GaB5N3P3 (P3m1)

GaB5N3P3 was built from AlB5N3P3 (P3m1; itself made from BN by substitution) by replacing Al by Ga.

VASP relaxed the cell in rev-vdW-DF2, with PBE PAW potentials (B, N, P, Ga_d), a 520 eV cutoff, Gaussian smearing of 0.1 eV.

Computing times, on virtual CPUs of a shared server
Method | k-points | One run
rev-vdW-DF2 (VASP) | 12×12×2 | 2.4 min on 12 CPUs
r2SCAN (VASP) | 12×12×2 | 20 min on 4 CPUs
One run is the wall time to compute the 12-atom cell from scratch, at fixed geometry with those k-points, plus any analysis of its bands, orbitals and charges, which differs between methods.

A machine-learned potential finds that this structure, once disturbed, distorts and gains at least 295 meV per atom. The formation energy's elemental references include orthorhombic P.

Property | rev-vdW-DF2
Band gap (eV) | 0.04
Formation energy (eV/atom) | 0.148
Volume per atom (Å³) | 13.51

The rev-vdW-DF2 gap is so narrow that the bands may be crossed or inverted. The tight-binding model GFN1-xTB has no result, as it relaxes the crystal to another structure.

In rev-vdW-DF2 it is unstable against its elements.

The crystal is trigonal (P3m1). Its primitive cell in POSCAR format:
GaB5N3P3
1.0
3.0322 0 0
-1.5161 2.626 0
0 0 20.3639
B N Ga P
5 3 1 3
Direct
0 0 0.2538
0 0 0.0905
0 0 0.5771
0 0 0.4144
0 0 0.917
0.3333 0.6667 0.2539
0.6667 0.3333 0.4142
0.6667 0.3333 0.7466
0 0 0.7477
0.6667 0.3333 0.0908
0.3333 0.6667 0.5779
0.3333 0.6667 0.9161

Ga has 3 N at 1.75 Å.